Relaxed structures: GeSiO4

In GeSiO4, every Ge atom was replaced by Ti or Sn. Each began in the structure of GeSiO4, and the atoms and the lattice relaxed within its symmetry.

TiSiO4 (R-3m), held on the lattice of GeSiO4, relaxed in PBE (VASP):
{"group": "R-3m", "cell": {"a": 5.438, "c": 26.972}, "sites": [["O", "6c", 0, 0, 0.2406], ["O", "9d", 0, 0.5, 0.5], ["O", "9e", 0, 0.5, 0], ["Si", "6c", 0, 0, 0.1819], ["Ti", "6c", 0, 0, 0.3057]]}
